Crystal record: TmZnIn (P63/mmc)

This crystal was modelled from TmZnAl (P63/mmc) by replacing Al by In.

How was it computed?
The geometry is from PBEsol (420 eV cutoff) under symmetry constraints. Single-point runs followed with the hybrid HSE06. Values from the machine-learned potential MACE-MPA-0 follow a separate relaxation.

Computing times, on virtual CPUs of a shared Intel Xeon server
Method | k-points | One run
PBEsol | 9×9×5 | 94 s on 4 CPUs
r2SCAN | 9×9×5 | 50 s on 8 CPUs
HSE06 | 7×7×4 | 12 min on 16 CPUs
MACE-MPA-0 | n/a | under 1 s on 1 CPU
One run is the wall time to compute the 6-atom cell from scratch, at fixed geometry with those k-points, plus any analysis of its bands, orbitals and charges, which differs between methods.

A machine-learned potential finds that this structure, once disturbed, distorts and gains at least 37 meV per atom. PBEsol: Without U the 4f levels lie too near the Fermi level. HSE06: An open 4f shell can settle in one of several states, which need not be the lowest. HSE06 tends to make a metal's bands too wide and its moments too large, so a GGA is often nearer to measurement. Bulk TmZnIn was computed with parallel spins. At its relaxed geometry under PBEsol, the lower of two antiparallel starts ends within 15 meV per magnetic atom, so the true order is left open.

Where are the atoms?
data_TmZnIn
_symmetry_space_group_name_H-M 'P63/mmc'
_symmetry_Int_Tables_number 194
_cell_length_a 4.671
_cell_length_b 4.671
_cell_length_c 6.944
_cell_angle_alpha 90
_cell_angle_beta 90
_cell_angle_gamma 120
loop_
_atom_site_label
_atom_site_fract_x
_atom_site_fract_y
_atom_site_fract_z
In1 0.6667 0.3333 0.25
Zn1 0.3333 0.6667 0.25
Tm1 0 0 0

What does the calculation predict?
Property | PBEsol | HSE06 | MACE-MPA-0
Formation energy (eV/atom) | −0.420 | n/a | −0.408
Spin moment per atom (μB) | 0.43 | 0.38 | n/a
Volume per atom (Å³) | 21.87 | n/a | 21.97
Bulk modulus (GPa) | n/a | n/a | 56

It has no band gap in PBEsol, and the states at the Fermi level are mainly Tm f. It has none in HSE06 either.

What is known of its stability?
At 0 K, MACE-MPA-0 finds it unstable, with imaginary vibration at the zone centre (down to 84i cm⁻¹).